Relaxed structures: Hf2ZrTiO8

In Hf2ZrTiO8, every Ti atom was replaced by Si, Ge or Nb. Each began in the structure of Hf2ZrTiO8, and the atoms and the lattice relaxed within its symmetry.

Hf2ZrSiO8 (Amm2), unstable to distortion according to a learned potential, relaxed in PBEsol (VASP):
{"group": "Amm2", "cell": {"a": 3.631, "b": 6.576, "c": 10.645}, "sites": [["Hf", "4e", 0.5, 0.2497, 0.261], ["O", "2b", 0.5, 0, 0.1503], ["O", "2b", 0.5, 0, 0.4264], ["O", "2b", 0.5, 0, 0.6751], ["O", "2b", 0.5, 0, 0.9093], ["O", "4d", 0, 0.211, 0.3438], ["O", "4d", 0, 0.2118, 0.5752], ["Si", "2a", 0, 0, 0.4746], ["Zr", "2a", 0, 0, 0.0042]]}

Hf2ZrSiO8 (Amm2), held on the lattice of Hf2ZrTiO8, relaxed in PBEsol (VASP):
{"group": "Amm2", "cell": {"a": 3.523, "b": 7.031, "c": 10.291}, "sites": [["Hf", "4e", 0.5, 0.2457, 0.7504], ["O", "2b", 0.5, 0, 0.1514], ["O", "2b", 0.5, 0, 0.43], ["O", "2b", 0.5, 0, 0.6733], ["O", "2b", 0.5, 0, 0.9063], ["O", "4d", 0, 0.2083, 0.3443], ["O", "4d", 0, 0.2175, 0.5822], ["Si", "2a", 0, 0, 0.4773], ["Zr", "2a", 0, 0, 0.008]]}
